Orthorhombic GeSi2C2Sn from first principles

The starting structure is that of SiC (F-43m), with 1/3 of the C replaced by Ge and 1/3 of the Si replaced by Sn in one ordered arrangement.

Our DFT code relaxed the cell in PBEsol, with our DFT code's soft PAW datasets, plane waves to 420 eV, Gaussian smearing of 0.1 eV. A copy was also relaxed with the machine-learned potential MACE-MPA-0.

Computing times, on virtual CPUs of a shared Intel Xeon (Granite Rapids) server
Method | k-points | One run
PBEsol (our DFT code) | 12×12×12 | 3.6 min on 1 CPU
r2SCAN (VASP) | 12×12×12 | not given
MACE-MPA-0 | n/a | under 1 s on 1 CPU
One run is the wall time to compute the 6-atom cell from scratch, at fixed geometry with those k-points, plus any analysis of its bands, orbitals and charges, which differs between methods.

A machine-learned potential finds that this structure, once disturbed, distorts and gains at least 109 meV per atom. The density of states is a broadened average over interpolated bands, and can be 20% or more from the value at the Fermi level itself. The formation energy's elemental references include diamond-cubic C.

The crystal is orthorhombic (Imm2). Its primitive cell in fractional coordinates:
a, b, c = 3.204, 3.557, 8.225 Å; α, β, γ = 102.49°, 78.77°, 90°
C 0.0272 0.9728 0.9456
C 0.6523 0.3477 0.6954
Si 0.218 0.282 0.564
Si 0.592 0.908 0.8159
Ge 0.3131 0.6869 0.3737
Sn 0.9474 0.5526 0.1053

At 0 K, MACE-MPA-0 finds almost no stiffness against one strain. In PBEsol it is unstable against its elements.

Formation energy (eV/atom): PBEsol gives 0.334, MACE-MPA-0 gives 0.194
Volume per atom (Å³): PBEsol gives 14.95, MACE-MPA-0 gives 15.30
Density of states at E_F (states/eV per atom): PBEsol gives 0.25

It has no band gap in PBEsol.